Crystal record: MgCd4S4Se (I-4m2)

MgCd4S4Se was built from PbCd4S4Se (I-4m2; itself made from CdS by substitution) by replacing Pb by Mg.

How was it computed?
Structure relaxed by LDA in the program Quantum ESPRESSO. Also run on that structure: PBE (VASP). Relaxed separately: the machine-learned potential PET-OMAD-S.

Computing times, on virtual CPUs of a shared server
Method | k-points | One run
LDA (Quantum ESPRESSO) | 6×6×6 | 3.2 min on 8 CPUs
PBE (VASP) | 6×6×6 | not given
PET-OMAD-S | n/a | under 1 s on 1 CPU
One run is the wall time to compute the 10-atom cell from scratch, at fixed geometry with those k-points, plus any analysis of its bands, orbitals and charges, which differs between methods.

The formation energy's elemental references include the S8 molecule.

What does the calculation predict?
Property | Method and value
Band gap (eV) | LDA gives 1.06, PBE gives 1.35
Formation energy (eV/atom) | LDA gives −0.811, PET-OMAD-S gives −0.773
Volume per atom (Å³) | LDA gives 23.95, PET-OMAD-S gives 24.91
Bulk modulus (GPa) | PET-OMAD-S gives 57
Harmonic-mean electron mass (m_e) | PBE gives 0.152
Harmonic-mean hole mass (m_e) | PBE gives 0.40

In LDA the gap is direct; the valence edge is mainly S p and Se p; the conduction edge is mainly Cd s and S s.

What is known of its stability?
At 0 K, PET-OMAD-S finds no imaginary vibration in a supercell of 40 atoms.

Where are the atoms?
data_MgCd4S4Se
_symmetry_space_group_name_H-M 'I-4m2'
_symmetry_Int_Tables_number 119
_cell_length_a 4.09
_cell_length_b 4.09
_cell_length_c 28.625
_cell_angle_alpha 90
_cell_angle_beta 90
_cell_angle_gamma 90
loop_
_atom_site_label
_atom_site_fract_x
_atom_site_fract_y
_atom_site_fract_z
S1 0.5 0 0.1451
S2 0 0.5 0.0453
Se1 0 0.5 0.25
Cd1 0 0 0.4048
Cd2 0 0 0.195
Mg1 0 0 0

Mg has 4 S at 2.42 Å.